Relaxed structures: SmAsSe

Biaxial strain was applied to SmAsSe in the (001) plane. Positive strain is tensile. Indices refer to the conventional cell of the ordered crystal (P4/nmm). The atoms and the rest of the lattice relaxed, so that the only stress is the imposed one.

SmAsSe (P4/nmm), spin-polarized, unstable to distortion according to a learned potential, relaxed in PBEsol (VASP):
{"group": "P4/nmm", "origin": 2, "cell": {"a": 3.96, "c": 8.577}, "sites": [["As", "2a", 0.25, 0.75, 0], ["Se", "2c", 0.25, 0.25, 0.3631], ["Sm", "2c", 0.25, 0.25, 0.7153]]}

SmAsSe (P4/nmm), -1.2% biaxial strain in the (001) plane, spin-polarized, relaxed in PBEsol (VASP):
{"group": "P4/nmm", "origin": 2, "cell": {"a": 3.913, "c": 8.673}, "sites": [["As", "2a", 0.25, 0.75, 0], ["Se", "2c", 0.25, 0.25, 0.3661], ["Sm", "2c", 0.25, 0.25, 0.7171]]}

SmAsSe (P4/nmm), -2.4% biaxial strain in the (001) plane, spin-polarized, relaxed in PBEsol (VASP):
{"group": "P4/nmm", "origin": 2, "cell": {"a": 3.865, "c": 8.772}, "sites": [["As", "2a", 0.25, 0.75, 0], ["Se", "2c", 0.25, 0.25, 0.3691], ["Sm", "2c", 0.25, 0.25, 0.7193]]}

SmAsSe (P4/nmm), -3.6% biaxial strain in the (001) plane, spin-polarized, relaxed in PBEsol (VASP):
{"group": "P4/nmm", "origin": 2, "cell": {"a": 3.818, "c": 8.885}, "sites": [["As", "2a", 0.25, 0.75, 0], ["Se", "2c", 0.25, 0.25, 0.3721], ["Sm", "2c", 0.25, 0.25, 0.722]]}

SmAsSe (P4/nmm), -3.6% biaxial strain in the (001) plane, other dimensions held, spin-polarized, relaxed in PBEsol (VASP):
{"group": "P4/nmm", "origin": 2, "cell": {"a": 3.818, "c": 8.577}, "sites": [["As", "2a", 0.25, 0.75, 0], ["Se", "2c", 0.25, 0.25, 0.3694], ["Sm", "2c", 0.25, 0.25, 0.7198]]}
